Na2BaSrB2O6 (Cm)

This crystal was built from NaBaBO3 (C2/m) by replacing 50% of the Ba by Sr in an ordered pattern.

Method
Structure relaxed by PBEsol in the program Quantum ESPRESSO. Also run on that structure: G0W0@r2SCAN (VASP). Relaxed separately: the machine-learned potential SevenNet-l3i5.

Computing times, on virtual CPUs of a shared Intel Xeon server
Method | k-points | One run
PBEsol (Quantum ESPRESSO) | 5×5×4 | 3.4 min on 2 CPUs
r2SCAN (Quantum ESPRESSO) | 5×5×4 | 4.9 min on 8 CPUs
B1WC (VASP) | 3×3×2 | not given
HSE06 (Quantum ESPRESSO) | 3×3×2 | 6 min on 16 CPUs
G0W0@r2SCAN (VASP) | 4×4×3 | not given
QSGW (VASP) | 2×2×2 | not given
G0W0+BSE (VASP) | 5×5×4 | not given
SevenNet-l3i5 | n/a | under 1 s on 1 CPU
One run is the wall time to compute the 12-atom cell from scratch, at fixed geometry with those k-points, plus any analysis of its bands, orbitals and charges, which differs between methods. The time of a method with +BSE in its name includes its semilocal bands and screening, but not the run whose gap it borrows.

The G0W0@r2SCAN gap is rough, as its basis and k-mesh aren't fully converged.

Structure
{"space_group": "Cm (No. 8)", "abc_angstrom": [9.368, 5.472, 6.111], "angles": [90, 101.06, 90], "sites": [["B", "2a", 0.3351, 0, 0.7493], ["B", "2a", 0.6667, 0, 0.2513], ["O", "2a", 0.2163, 0, 0.8547], ["O", "2a", 0.7989, 0, 0.1806], ["O", "4b", 0.1002, 0.282, 0.2893], ["O", "4b", 0.3948, 0.2167, 0.691], ["Na", "2a", 0.0002, 0, 0.0011], ["Na", "2a", 0.9967, 0, 0.4905], ["Sr", "2a", 0.329, 0, 0.2684], ["Ba", "2a", 0.6673, 0, 0.7435]]}

Stability
At 0 K, PBEsol in the program VASP finds no imaginary vibration at the zone centre. Its PBEsol energy of mixing from NaBaBO3 and NaSrBO3 in the C2/m structure is +5 meV/atom.

Properties
Property | Method and value
Band gap (eV) | PBEsol gives 3.73, G0W0@r2SCAN gives 6.28
Formation energy (eV/atom) | PBEsol gives −2.587, SevenNet-l3i5 gives −2.526
Volume per atom (Å³) | PBEsol gives 12.81, SevenNet-l3i5 gives 13.42
Bulk modulus (GPa) | PBEsol gives 73, SevenNet-l3i5 gives 66

In PBEsol the gap is direct; the valence edge is mainly O p. QSGW tends to overestimate gaps. The self-consistent QSGW in the program VASP gives a band gap of 7.58 eV. Excitons were added by the Bethe-Salpeter equation (G0W0+BSE, in VASP), on PBEsol bands moved rigidly to the gap of G0W0@r2SCAN. In tests, such excitons' binding energies lay up to 35% above those of published calculations. The ions are held still. In a polar crystal their screening weakens the real binding, at times severalfold if it is well under 1 eV. The equation's k-mesh and limited bands can put its refractive index 5% off, or 10% near the absorption edge. Too narrow a borrowed gap puts the excitons too low by as much, and an index too high. In G0W0+BSE, the lowest direct exciton's binding energy is 0.80 eV and the mean refractive index at 589 nm is 1.76. The binding energy counts from the smallest direct gap, and that exciton is dark or weak.